Relaxed structures: Hf3NbO8

Biaxial strain was applied to Hf3NbO8 in the (001) plane. Positive strain is tensile. Indices refer to the conventional cell of the ordered crystal (Amm2). On the tetragonal axes of the simpler crystal in which Nb and Hf aren't told apart, (001) is of the type {001}. The atoms and the rest of the lattice relaxed, so that the only stress is the imposed one.

Hf3NbO8 (Amm2), +0.75% biaxial strain in the (001) plane, relaxed in PBE:
{"group": "Amm2", "cell": {"a": 3.623, "b": 7.244, "c": 10.416}, "sites": [["Hf", "2b", 0.5, 0, 0.5001], ["Hf", "4d", 0, 0.2467, 0.7507], ["Nb", "2b", 0.5, 0, 0.0022], ["O", "2a", 0, 0, 0.0908], ["O", "2a", 0, 0, 0.3454], ["O", "2a", 0, 0, 0.5973], ["O", "2a", 0, 0, 0.8485], ["O", "4e", 0.5, 0.2464, 0.9042], ["O", "4e", 0.5, 0.2483, 0.6529]]}

Hf3NbO8 (Amm2), +1.5% biaxial strain in the (001) plane, relaxed in PBE:
{"group": "Amm2", "cell": {"a": 3.65, "b": 7.298, "c": 10.382}, "sites": [["Hf", "2b", 0.5, 0, 0.5003], ["Hf", "4d", 0, 0.2466, 0.7507], ["Nb", "2b", 0.5, 0, 0.0019], ["O", "2a", 0, 0, 0.0905], ["O", "2a", 0, 0, 0.3449], ["O", "2a", 0, 0, 0.5968], ["O", "2a", 0, 0, 0.848], ["O", "4e", 0.5, 0.2463, 0.9047], ["O", "4e", 0.5, 0.2473, 0.6534]]}

Hf3NbO8 (Amm2), +2.25% biaxial strain in the (001) plane, relaxed in PBE:
{"group": "Amm2", "cell": {"a": 3.677, "b": 7.352, "c": 10.352}, "sites": [["Hf", "2b", 0.5, 0, 0.5005], ["Hf", "4d", 0, 0.2465, 0.7506], ["Nb", "2b", 0.5, 0, 0.0015], ["O", "2a", 0, 0, 0.09], ["O", "2a", 0, 0, 0.3443], ["O", "2a", 0, 0, 0.5962], ["O", "2a", 0, 0, 0.8475], ["O", "4e", 0.5, 0.2461, 0.9053], ["O", "4e", 0.5, 0.2462, 0.654]]}

Hf3NbO8 (Amm2), +2.25% biaxial strain in the (001) plane, other dimensions held, relaxed in PBE:
{"group": "Amm2", "cell": {"a": 3.677, "b": 7.352, "c": 10.453}, "sites": [["Hf", "2b", 0.5, 0, 0.5006], ["Hf", "4d", 0, 0.2464, 0.7506], ["Nb", "2b", 0.5, 0, 0.0016], ["O", "2a", 0, 0, 0.0884], ["O", "2a", 0, 0, 0.3428], ["O", "2a", 0, 0, 0.5947], ["O", "2a", 0, 0, 0.8458], ["O", "4e", 0.5, 0.246, 0.9069], ["O", "4e", 0.5, 0.246, 0.6556]]}
